Relaxed structures: GeSi7

Biaxial strain was applied to GeSi7 in the (010) plane. Positive strain is tensile. Indices refer to the conventional cell of the ordered crystal (C2/m). On the cubic axes of the simpler crystal in which Si and Ge aren't told apart, (010) is of the type {110}. The atoms and the rest of the lattice relaxed, so that the only stress is the imposed one.

GeSi7 (C2/m), relaxed in r2SCAN (VASP):
{"group": "C2/m", "cell": {"a": 25.333, "b": 3.866, "c": 6.691, "beta": 95.03}, "sites": [["Ge", "4i", 0.1094, 0, 0.7041], ["Si", "4i", 0.0144, 0, 0.6722], ["Si", "4i", 0.0162, 0.5, 0.1714], ["Si", "4i", 0.1098, 0.5, 0.2027], ["Si", "4i", 0.1412, 0.5, 0.5434], ["Si", "4i", 0.1415, 0, 0.0513], ["Si", "4i", 0.2343, 0.5, 0.5773], ["Si", "4i", 0.2349, 0, 0.079]]}

GeSi7 (C2/m), -1.5% biaxial strain in the (010) plane, relaxed in r2SCAN (VASP):
{"group": "C2/m", "cell": {"a": 24.937, "b": 3.895, "c": 6.594, "beta": 95.03}, "sites": [["Ge", "4i", 0.1097, 0, 0.7027], ["Si", "4i", 0.0142, 0, 0.6731], ["Si", "4i", 0.016, 0.5, 0.1722], ["Si", "4i", 0.11, 0.5, 0.2013], ["Si", "4i", 0.141, 0.5, 0.5439], ["Si", "4i", 0.1413, 0, 0.0519], ["Si", "4i", 0.2346, 0.5, 0.5764], ["Si", "4i", 0.2351, 0, 0.0781]]}

GeSi7 (C2/m), -1.5% biaxial strain in the (010) plane, relaxed in PBEsol (GPAW):
{"group": "C2/m", "cell": {"a": 24.969, "b": 3.902, "c": 6.594, "beta": 95.03}, "sites": [["Ge", "4i", 0.1096, 0, 0.7029], ["Si", "4i", 0.014, 0, 0.6734], ["Si", "4i", 0.0161, 0.5, 0.1722], ["Si", "4i", 0.11, 0.5, 0.201], ["Si", "4i", 0.141, 0.5, 0.5436], ["Si", "4i", 0.1415, 0, 0.0528], ["Si", "4i", 0.2345, 0.5, 0.576], ["Si", "4i", 0.2352, 0, 0.0782]]}

GeSi7 (C2/m), -0.75% biaxial strain in the (010) plane, relaxed in r2SCAN (VASP):
{"group": "C2/m", "cell": {"a": 25.127, "b": 3.88, "c": 6.645, "beta": 95.03}, "sites": [["Ge", "4i", 0.1096, 0, 0.7034], ["Si", "4i", 0.0143, 0, 0.6726], ["Si", "4i", 0.0161, 0.5, 0.1718], ["Si", "4i", 0.1099, 0.5, 0.202], ["Si", "4i", 0.1411, 0.5, 0.5436], ["Si", "4i", 0.1414, 0, 0.0516], ["Si", "4i", 0.2345, 0.5, 0.5769], ["Si", "4i", 0.235, 0, 0.0786]]}

GeSi7 (C2/m), -0.75% biaxial strain in the (010) plane, relaxed in PBEsol (GPAW):
{"group": "C2/m", "cell": {"a": 25.159, "b": 3.885, "c": 6.645, "beta": 95.03}, "sites": [["Ge", "4i", 0.1095, 0, 0.7035], ["Si", "4i", 0.0141, 0, 0.6729], ["Si", "4i", 0.0162, 0.5, 0.1717], ["Si", "4i", 0.1099, 0.5, 0.2017], ["Si", "4i", 0.1411, 0.5, 0.5432], ["Si", "4i", 0.1416, 0, 0.0522], ["Si", "4i", 0.2344, 0.5, 0.5766], ["Si", "4i", 0.2351, 0, 0.0787]]}

GeSi7 (C2/m), +0.75% biaxial strain in the (010) plane, relaxed in r2SCAN (VASP):
{"group": "C2/m", "cell": {"a": 25.507, "b": 3.853, "c": 6.745, "beta": 95.03}, "sites": [["Ge", "4i", 0.1094, 0, 0.7046], ["Si", "4i", 0.0145, 0, 0.6718], ["Si", "4i", 0.0163, 0.5, 0.171], ["Si", "4i", 0.1098, 0.5, 0.2033], ["Si", "4i", 0.1413, 0.5, 0.543], ["Si", "4i", 0.1416, 0, 0.0509], ["Si", "4i", 0.2343, 0.5, 0.5778], ["Si", "4i", 0.2348, 0, 0.0794]]}

GeSi7 (C2/m), +0.75% biaxial strain in the (010) plane, relaxed in PBEsol (GPAW):
{"group": "C2/m", "cell": {"a": 25.539, "b": 3.854, "c": 6.745, "beta": 95.03}, "sites": [["Ge", "4i", 0.1093, 0, 0.7046], ["Si", "4i", 0.0143, 0, 0.6719], ["Si", "4i", 0.0164, 0.5, 0.1708], ["Si", "4i", 0.1098, 0.5, 0.2029], ["Si", "4i", 0.1413, 0.5, 0.5424], ["Si", "4i", 0.1418, 0, 0.0512], ["Si", "4i", 0.2342, 0.5, 0.5776], ["Si", "4i", 0.2349, 0, 0.0796]]}

GeSi7 (C2/m), +1.5% biaxial strain in the (010) plane, relaxed in r2SCAN (VASP):
{"group": "C2/m", "cell": {"a": 25.697, "b": 3.841, "c": 6.795, "beta": 95.03}, "sites": [["Ge", "4i", 0.1093, 0, 0.7049], ["Si", "4i", 0.0146, 0, 0.6714], ["Si", "4i", 0.0164, 0.5, 0.1707], ["Si", "4i", 0.1097, 0.5, 0.2037], ["Si", "4i", 0.1414, 0.5, 0.5426], ["Si", "4i", 0.1417, 0, 0.0506], ["Si", "4i", 0.2342, 0.5, 0.5781], ["Si", "4i", 0.2347, 0, 0.0798]]}

GeSi7 (C2/m), +1.5% biaxial strain in the (010) plane, relaxed in PBEsol (GPAW):
{"group": "C2/m", "cell": {"a": 25.73, "b": 3.841, "c": 6.795, "beta": 95.03}, "sites": [["Ge", "4i", 0.1093, 0, 0.705], ["Si", "4i", 0.0144, 0, 0.6714], ["Si", "4i", 0.0165, 0.5, 0.1705], ["Si", "4i", 0.1097, 0.5, 0.2034], ["Si", "4i", 0.1414, 0.5, 0.542], ["Si", "4i", 0.1418, 0, 0.0508], ["Si", "4i", 0.2342, 0.5, 0.578], ["Si", "4i", 0.2348, 0, 0.08]]}

GeSi7 (C2/m), +1.5% biaxial strain in the (010) plane, other dimensions held, relaxed in r2SCAN (VASP):
{"group": "C2/m", "cell": {"a": 25.697, "b": 3.867, "c": 6.795, "beta": 95.03}, "sites": [["Ge", "4i", 0.1094, 0, 0.7046], ["Si", "4i", 0.0145, 0, 0.6716], ["Si", "4i", 0.0163, 0.5, 0.1709], ["Si", "4i", 0.1098, 0.5, 0.2034], ["Si", "4i", 0.1413, 0.5, 0.5429], ["Si", "4i", 0.1416, 0, 0.0508], ["Si", "4i", 0.2343, 0.5, 0.5779], ["Si", "4i", 0.2347, 0, 0.0795]]}

GeSi7 (C2/m), +1.5% biaxial strain in the (010) plane, other dimensions held, relaxed in PBEsol (GPAW):
{"group": "C2/m", "cell": {"a": 25.73, "b": 3.869, "c": 6.795, "beta": 95.03}, "sites": [["Ge", "4i", 0.1093, 0, 0.7046], ["Si", "4i", 0.0144, 0, 0.6717], ["Si", "4i", 0.0164, 0.5, 0.1707], ["Si", "4i", 0.1098, 0.5, 0.2031], ["Si", "4i", 0.1414, 0.5, 0.5423], ["Si", "4i", 0.1418, 0, 0.0511], ["Si", "4i", 0.2342, 0.5, 0.5777], ["Si", "4i", 0.2348, 0, 0.0797]]}
